Relaxed structures: Nb4Mo3Pt

Biaxial strain was applied to Nb4Mo3Pt in the (001) plane. Positive strain is tensile. Indices refer to the conventional cell of the ordered crystal (Pmmm). On the cubic axes of the simpler crystal in which Mo and Pt aren't told apart, (001) is of the type {110}. The atoms and the rest of the lattice relaxed, so that the only stress is the imposed one.

Nb4Mo3Pt (Pmmm), relaxed in rev-vdW-DF2 (VASP):
{"group": "Pmmm", "cell": {"a": 3.254, "b": 4.544, "c": 8.971}, "sites": [["Mo", "1f", 0.5, 0.5, 0], ["Mo", "2s", 0.5, 0, 0.256], ["Nb", "1a", 0, 0, 0], ["Nb", "1c", 0, 0, 0.5], ["Nb", "2r", 0, 0.5, 0.2442], ["Pt", "1h", 0.5, 0.5, 0.5]]}

Nb4Mo3Pt (Pmmm), relaxed in GAM (VASP):
{"group": "Pmmm", "cell": {"a": 3.267, "b": 4.563, "c": 9.046}, "sites": [["Mo", "1f", 0.5, 0.5, 0], ["Mo", "2s", 0.5, 0, 0.2557], ["Nb", "1a", 0, 0, 0], ["Nb", "1c", 0, 0, 0.5], ["Nb", "2r", 0, 0.5, 0.2449], ["Pt", "1h", 0.5, 0.5, 0.5]]}

Nb4Mo3Pt (Pmmm), relaxed in r2SCAN+SOC (our DFT code):
{"group": "Pmmm", "cell": {"a": 3.261, "b": 4.552, "c": 8.992}, "sites": [["Mo", "1f", 0.5, 0.5, 0], ["Mo", "2s", 0.5, 0, 0.2566], ["Nb", "1a", 0, 0, 0], ["Nb", "1c", 0, 0, 0.5], ["Nb", "2r", 0, 0.5, 0.2444], ["Pt", "1h", 0.5, 0.5, 0.5]]}

Nb4Mo3Pt (Pmmm), relaxed in HSEsol (our DFT code):
{"group": "Pmmm", "cell": {"a": 3.223, "b": 4.522, "c": 8.868}, "sites": [["Mo", "1f", 0.5, 0.5, 0], ["Mo", "2s", 0.5, 0, 0.2569], ["Nb", "1a", 0, 0, 0], ["Nb", "1c", 0, 0, 0.5], ["Nb", "2r", 0, 0.5, 0.243], ["Pt", "1h", 0.5, 0.5, 0.5]]}

Nb4Mo3Pt (Pmmm), relaxed in LDA (SIESTA):
{"group": "Pmmm", "cell": {"a": 3.221, "b": 4.498, "c": 8.887}, "sites": [["Mo", "1f", 0.5, 0.5, 0], ["Mo", "2s", 0.5, 0, 0.256], ["Nb", "1a", 0, 0, 0], ["Nb", "1c", 0, 0, 0.5], ["Nb", "2r", 0, 0.5, 0.2447], ["Pt", "1h", 0.5, 0.5, 0.5]]}

Nb4Mo3Pt (Pmmm), +1.5% biaxial strain in the (001) plane, relaxed in r2SCAN (our DFT code):
{"group": "Pmmm", "cell": {"a": 3.309, "b": 4.623, "c": 8.852}, "sites": [["Mo", "1f", 0.5, 0.5, 0], ["Mo", "2s", 0.5, 0, 0.256], ["Nb", "1a", 0, 0, 0], ["Nb", "1c", 0, 0, 0.5], ["Nb", "2r", 0, 0.5, 0.2444], ["Pt", "1h", 0.5, 0.5, 0.5]]}

Nb4Mo3Pt (Pmmm), +1.5% biaxial strain in the (001) plane, relaxed in PBEsol (our DFT code):
{"group": "Pmmm", "cell": {"a": 3.286, "b": 4.587, "c": 8.787}, "sites": [["Mo", "1f", 0.5, 0.5, 0], ["Mo", "2s", 0.5, 0, 0.2556], ["Nb", "1a", 0, 0, 0], ["Nb", "1c", 0, 0, 0.5], ["Nb", "2r", 0, 0.5, 0.2445], ["Pt", "1h", 0.5, 0.5, 0.5]]}

Nb4Mo3Pt (Pmmm), +1.5% biaxial strain in the (001) plane, relaxed in GAM (VASP):
{"group": "Pmmm", "cell": {"a": 3.316, "b": 4.632, "c": 8.932}, "sites": [["Mo", "1f", 0.5, 0.5, 0], ["Mo", "2s", 0.5, 0, 0.2551], ["Nb", "1a", 0, 0, 0], ["Nb", "1c", 0, 0, 0.5], ["Nb", "2r", 0, 0.5, 0.245], ["Pt", "1h", 0.5, 0.5, 0.5]]}

Nb4Mo3Pt (Pmmm), +1.5% biaxial strain in the (001) plane, relaxed in r2SCAN+SOC (our DFT code):
{"group": "Pmmm", "cell": {"a": 3.31, "b": 4.62, "c": 8.853}, "sites": [["Mo", "1f", 0.5, 0.5, 0], ["Mo", "2s", 0.5, 0, 0.256], ["Nb", "1a", 0, 0, 0], ["Nb", "1c", 0, 0, 0.5], ["Nb", "2r", 0, 0.5, 0.2447], ["Pt", "1h", 0.5, 0.5, 0.5]]}

Nb4Mo3Pt (Pmmm), +1.5% biaxial strain in the (001) plane, relaxed in HSE06 (our DFT code):
{"group": "Pmmm", "cell": {"a": 3.292, "b": 4.62, "c": 8.802}, "sites": [["Mo", "1f", 0.5, 0.5, 0], ["Mo", "2s", 0.5, 0, 0.2563], ["Nb", "1a", 0, 0, 0], ["Nb", "1c", 0, 0, 0.5], ["Nb", "2r", 0, 0.5, 0.2432], ["Pt", "1h", 0.5, 0.5, 0.5]]}

Nb4Mo3Pt (Pmmm), +3% biaxial strain in the (001) plane, relaxed in r2SCAN (our DFT code):
{"group": "Pmmm", "cell": {"a": 3.358, "b": 4.691, "c": 8.722}, "sites": [["Mo", "1f", 0.5, 0.5, 0], ["Mo", "2s", 0.5, 0, 0.2554], ["Nb", "1a", 0, 0, 0], ["Nb", "1c", 0, 0, 0.5], ["Nb", "2r", 0, 0.5, 0.2448], ["Pt", "1h", 0.5, 0.5, 0.5]]}

Nb4Mo3Pt (Pmmm), +3% biaxial strain in the (001) plane, relaxed in PBEsol (our DFT code):
{"group": "Pmmm", "cell": {"a": 3.334, "b": 4.655, "c": 8.658}, "sites": [["Mo", "1f", 0.5, 0.5, 0], ["Mo", "2s", 0.5, 0, 0.255], ["Nb", "1a", 0, 0, 0], ["Nb", "1c", 0, 0, 0.5], ["Nb", "2r", 0, 0.5, 0.2448], ["Pt", "1h", 0.5, 0.5, 0.5]]}

Nb4Mo3Pt (Pmmm), +3% biaxial strain in the (001) plane, relaxed in GAM (VASP):
{"group": "Pmmm", "cell": {"a": 3.365, "b": 4.7, "c": 8.819}, "sites": [["Mo", "1f", 0.5, 0.5, 0], ["Mo", "2s", 0.5, 0, 0.2545], ["Nb", "1a", 0, 0, 0], ["Nb", "1c", 0, 0, 0.5], ["Nb", "2r", 0, 0.5, 0.2451], ["Pt", "1h", 0.5, 0.5, 0.5]]}

Nb4Mo3Pt (Pmmm), +3% biaxial strain in the (001) plane, relaxed in r2SCAN+SOC (our DFT code):
{"group": "Pmmm", "cell": {"a": 3.359, "b": 4.688, "c": 8.722}, "sites": [["Mo", "1f", 0.5, 0.5, 0], ["Mo", "2s", 0.5, 0, 0.2554], ["Nb", "1a", 0, 0, 0], ["Nb", "1c", 0, 0, 0.5], ["Nb", "2r", 0, 0.5, 0.245], ["Pt", "1h", 0.5, 0.5, 0.5]]}

Nb4Mo3Pt (Pmmm), +3% biaxial strain in the (001) plane, relaxed in HSE06 (our DFT code):
{"group": "Pmmm", "cell": {"a": 3.34, "b": 4.688, "c": 8.684}, "sites": [["Mo", "1f", 0.5, 0.5, 0], ["Mo", "2s", 0.5, 0, 0.2555], ["Nb", "1a", 0, 0, 0], ["Nb", "1c", 0, 0, 0.5], ["Nb", "2r", 0, 0.5, 0.2435], ["Pt", "1h", 0.5, 0.5, 0.5]]}

Nb4Mo3Pt (Pmmm), +4.5% biaxial strain in the (001) plane, relaxed in r2SCAN (our DFT code):
{"group": "Pmmm", "cell": {"a": 3.407, "b": 4.76, "c": 8.592}, "sites": [["Mo", "1f", 0.5, 0.5, 0], ["Mo", "2s", 0.5, 0, 0.2548], ["Nb", "1a", 0, 0, 0], ["Nb", "1c", 0, 0, 0.5], ["Nb", "2r", 0, 0.5, 0.2452], ["Pt", "1h", 0.5, 0.5, 0.5]]}

Nb4Mo3Pt (Pmmm), +4.5% biaxial strain in the (001) plane, relaxed in PBEsol (our DFT code):
{"group": "Pmmm", "cell": {"a": 3.383, "b": 4.722, "c": 8.532}, "sites": [["Mo", "1f", 0.5, 0.5, 0], ["Mo", "2s", 0.5, 0, 0.2545], ["Nb", "1a", 0, 0, 0], ["Nb", "1c", 0, 0, 0.5], ["Nb", "2r", 0, 0.5, 0.2451], ["Pt", "1h", 0.5, 0.5, 0.5]]}

Nb4Mo3Pt (Pmmm), +4.5% biaxial strain in the (001) plane, relaxed in rev-vdW-DF2 (VASP):
{"group": "Pmmm", "cell": {"a": 3.4, "b": 4.749, "c": 8.58}, "sites": [["Mo", "1f", 0.5, 0.5, 0], ["Mo", "2s", 0.5, 0, 0.2543], ["Nb", "1a", 0, 0, 0], ["Nb", "1c", 0, 0, 0.5], ["Nb", "2r", 0, 0.5, 0.2449], ["Pt", "1h", 0.5, 0.5, 0.5]]}

Nb4Mo3Pt (Pmmm), +4.5% biaxial strain in the (001) plane, relaxed in GAM (VASP):
{"group": "Pmmm", "cell": {"a": 3.414, "b": 4.769, "c": 8.71}, "sites": [["Mo", "1f", 0.5, 0.5, 0], ["Mo", "2s", 0.5, 0, 0.2539], ["Nb", "1a", 0, 0, 0], ["Nb", "1c", 0, 0, 0.5], ["Nb", "2r", 0, 0.5, 0.2453], ["Pt", "1h", 0.5, 0.5, 0.5]]}

Nb4Mo3Pt (Pmmm), +4.5% biaxial strain in the (001) plane, relaxed in r2SCAN+SOC (our DFT code):
{"group": "Pmmm", "cell": {"a": 3.408, "b": 4.756, "c": 8.594}, "sites": [["Mo", "1f", 0.5, 0.5, 0], ["Mo", "2s", 0.5, 0, 0.2548], ["Nb", "1a", 0, 0, 0], ["Nb", "1c", 0, 0, 0.5], ["Nb", "2r", 0, 0.5, 0.2455], ["Pt", "1h", 0.5, 0.5, 0.5]]}

Nb4Mo3Pt (Pmmm), +4.5% biaxial strain in the (001) plane, relaxed in HSE06 (our DFT code):
{"group": "Pmmm", "cell": {"a": 3.389, "b": 4.756, "c": 8.562}, "sites": [["Mo", "1f", 0.5, 0.5, 0], ["Mo", "2s", 0.5, 0, 0.2546], ["Nb", "1a", 0, 0, 0], ["Nb", "1c", 0, 0, 0.5], ["Nb", "2r", 0, 0.5, 0.244], ["Pt", "1h", 0.5, 0.5, 0.5]]}

Nb4Mo3Pt (Pmmm), +4.5% biaxial strain in the (001) plane, relaxed in HSEsol (our DFT code):
{"group": "Pmmm", "cell": {"a": 3.368, "b": 4.725, "c": 8.505}, "sites": [["Mo", "1f", 0.5, 0.5, 0], ["Mo", "2s", 0.5, 0, 0.2548], ["Nb", "1a", 0, 0, 0], ["Nb", "1c", 0, 0, 0.5], ["Nb", "2r", 0, 0.5, 0.2442], ["Pt", "1h", 0.5, 0.5, 0.5]]}

Nb4Mo3Pt (Pmmm), +4.5% biaxial strain in the (001) plane, relaxed in LDA (SIESTA):
{"group": "Pmmm", "cell": {"a": 3.366, "b": 4.7, "c": 8.491}, "sites": [["Mo", "1f", 0.5, 0.5, 0], ["Mo", "2s", 0.5, 0, 0.2544], ["Nb", "1a", 0, 0, 0], ["Nb", "1c", 0, 0, 0.5], ["Nb", "2r", 0, 0.5, 0.2454], ["Pt", "1h", 0.5, 0.5, 0.5]]}

Nb4Mo3Pt (Pmmm), +4.5% biaxial strain in the (001) plane, other dimensions held, relaxed in r2SCAN (our DFT code):
{"group": "Pmmm", "cell": {"a": 3.407, "b": 4.76, "c": 8.992}, "sites": [["Mo", "1f", 0.5, 0.5, 0], ["Mo", "2s", 0.5, 0, 0.2558], ["Nb", "1a", 0, 0, 0], ["Nb", "1c", 0, 0, 0.5], ["Nb", "2r", 0, 0.5, 0.2443], ["Pt", "1h", 0.5, 0.5, 0.5]]}

Nb4Mo3Pt (Pmmm), +4.5% biaxial strain in the (001) plane, other dimensions held, relaxed in PBEsol (our DFT code):
{"group": "Pmmm", "cell": {"a": 3.383, "b": 4.722, "c": 8.924}, "sites": [["Mo", "1f", 0.5, 0.5, 0], ["Mo", "2s", 0.5, 0, 0.2554], ["Nb", "1a", 0, 0, 0], ["Nb", "1c", 0, 0, 0.5], ["Nb", "2r", 0, 0.5, 0.2444], ["Pt", "1h", 0.5, 0.5, 0.5]]}

Nb4Mo3Pt (Pmmm), +4.5% biaxial strain in the (001) plane, other dimensions held, relaxed in GAM (VASP):
{"group": "Pmmm", "cell": {"a": 3.414, "b": 4.769, "c": 9.046}, "sites": [["Mo", "1f", 0.5, 0.5, 0], ["Mo", "2s", 0.5, 0, 0.2545], ["Nb", "1a", 0, 0, 0], ["Nb", "1c", 0, 0, 0.5], ["Nb", "2r", 0, 0.5, 0.2446], ["Pt", "1h", 0.5, 0.5, 0.5]]}

Nb4Mo3Pt (Pmmm), +4.5% biaxial strain in the (001) plane, other dimensions held, relaxed in r2SCAN+SOC (our DFT code):
{"group": "Pmmm", "cell": {"a": 3.408, "b": 4.756, "c": 8.992}, "sites": [["Mo", "1f", 0.5, 0.5, 0], ["Mo", "2s", 0.5, 0, 0.2557], ["Nb", "1a", 0, 0, 0], ["Nb", "1c", 0, 0, 0.5], ["Nb", "2r", 0, 0.5, 0.2446], ["Pt", "1h", 0.5, 0.5, 0.5]]}

Nb4Mo3Pt (Pmmm), +4.5% biaxial strain in the (001) plane, other dimensions held, relaxed in HSE06 (our DFT code):
{"group": "Pmmm", "cell": {"a": 3.389, "b": 4.756, "c": 8.926}, "sites": [["Mo", "1f", 0.5, 0.5, 0], ["Mo", "2s", 0.5, 0, 0.2559], ["Nb", "1a", 0, 0, 0], ["Nb", "1c", 0, 0, 0.5], ["Nb", "2r", 0, 0.5, 0.2428], ["Pt", "1h", 0.5, 0.5, 0.5]]}
